Relaxed structures: ZrSnSe4

Sheets with different numbers of (100) layers were taken from layered ZrSnSe4, stacked as in the bulk. Indices refer to the conventional cell of the ordered crystal (P2/m). On the hexagonal axes of the simpler crystal in which Zr and Sn aren't told apart, (100) is of the type {0001}. Each sheet stands free in vacuum, and its atoms and in-plane lattice relaxed.

A sheet of ZrSnSe4 (P2/m), 1 layer, relaxed in PBE+D3(BJ) (VASP):
6
Lattice="6.7001 0 0 0 3.7424 0 0 0 16.1932" pbc="T T F"
Se 2.213 0 6.496
Se 5.632 1.871 6.484
Zr 0 0 8.097
Sn 3.35 1.871 8.097
Se 4.487 0 9.697
Se 1.068 1.871 9.709
